Crystal record: Zr2NbB6 (R-3m)

Zr2NbB6 was derived from ZrB2 (P6/mmm) by replacing 33.3% of the Zr by Nb in an ordered pattern.

Method
PBEsol: plane-wave DFT (VASP), gave the structure
PET-OMAD-S: machine-learned potential, relaxed for itself

Computing times, on virtual CPUs of a shared server
Method | k-points | One run
PBEsol (VASP) | 8×8×8 | not given
r2SCAN (GPAW) | 8×8×8 | 6.8 min on 2 CPUs
PET-OMAD-S | n/a | under 1 s on 1 CPU
One run is the wall time to compute the 9-atom cell from scratch, at fixed geometry with those k-points, plus any analysis of its bands, orbitals and charges, which differs between methods.

The thermal expansion is from quasi-harmonic theory to first order, for the perfect crystal. Against 85 measured crystals, PBEsol's mean coefficient was typically 8% off in insulators and 12% in metals, mostly too low, and one time in ten a quarter off or more. The phonons were computed in supercells, with k-meshes of their own and a smearing of 0.3 eV. The learned potential's expansion is only a rough guide: typically 10% off PBEsol's, and at times a third or more. A metal's electrons add a small part, which the learned potential leaves out. The heat capacity is that of harmonic phonons and any free electrons at the static lattice, with the work of expansion. Against 97 measured crystals, PBEsol's heat capacity was typically 1.5% off, and one time in ten 5% or more.

Properties
Method | Formation energy (eV/atom) | Volume per atom (Å³) | Mean linear thermal expansion coefficient at 300 K (10⁻⁶/K) | Heat capacity at constant pressure at 300 K (J/(K·mol of atoms))
PBEsol | −0.988 | 9.73 | 4.90 | 16.2
PET-OMAD-S | −0.996 | 9.70 | 7.23 | 16.6

It has no band gap in PBEsol, and the states at the Fermi level are mainly Zr d, Nb d and B p.

Stability
At 0 K, PBEsol finds no imaginary vibration at the zone centre.

Structure
The crystal is trigonal, R-3m (No. 166, hexagonal axes), with a = 5.427 Å, c = 10.296 Å. Its sites are B 18g (0, 0.3345, 1/2); Nb 3a (0, 0, 0); Zr 6c (0, 0, 0.3337).